Crystal record: LaYInGa (P4mm)

The starting structure is a calculated one from the Alexandria database (agm005210418).

Our DFT code relaxed the cell in r2SCAN, with our DFT code's soft PAW datasets, plane waves to 500 eV, Gaussian smearing of 0.1 eV. A copy was also relaxed with PBEsol (our DFT code).

Computing times, on virtual CPUs of a shared Intel Xeon server
Method | k-points | One run
r2SCAN (our DFT code) | 10×10×5 | 55 s on 1 CPU
PBEsol (our DFT code) | 10×10×5 | 42 s on 1 CPU
rSCAN (VASP) | 10×10×5 | not given
HSE06 (our DFT code) | 8×8×4 | 2.3 min on 2 CPUs
HISS+SOC (our DFT code) | 8×8×4 | 4 min on 8 CPUs
One run is the wall time to compute the 4-atom cell from scratch, at fixed geometry with those k-points, plus any analysis of its bands, orbitals and charges, which differs between methods.

The plasma energy is the unscreened one, from the bands' slopes on the Fermi surface, which was sampled on a fine grid of its own, and not on the k-mesh. It is not the plasmon's energy, which is shifted by transitions between bands. Among metals that have been measured, Drude fits to optical data mostly come within 10% of such values for simple and noble metals. They are up to about 40% lower for transition metals and their compounds, and lower still for strongly correlated ones. The mean over directions is a root mean square. The resistivity is only the part that phonons cause in a perfect, ordered crystal, by the Boltzmann equation with harmonic phonons and no thermal expansion. In tests, half of 74 compounds measured 1.1 to 2 times r2SCAN's value, or 1.2 to 2.1 times PBEsol's, in part from their defects. A quarter measured more, carbides often several times as much, and a few about a third less than was computed. The mean over directions is the inverse of the mean conductivity, and is near a polycrystal's value.

The crystal is tetragonal (P4mm). Its primitive cell in POSCAR format:
LaYInGa
1.0
3.7413 0 0
0 3.7413 0
0 0 7.6222
Ga Y In La
1 1 1 1
Direct
0.5 0.5 0.2582
0 0 0.471
0.5 0.5 0.7143
0 0 0.9993

Method | Formation energy (eV/atom) | Volume per atom (Å³) | Resistivity from phonons at 300 K (mean over directions), in μΩ cm | Drude plasma energy (mean over directions), in eV
r2SCAN | −0.641 | 26.67 | 51.7 | 3.66
PBEsol | −0.574 | 25.55 | 50.5 | 3.51

It has no band gap in r2SCAN. It has none in HSE06 or HISS+SOC either.

At 0 K, r2SCAN finds no imaginary vibration in a supercell of 128 atoms.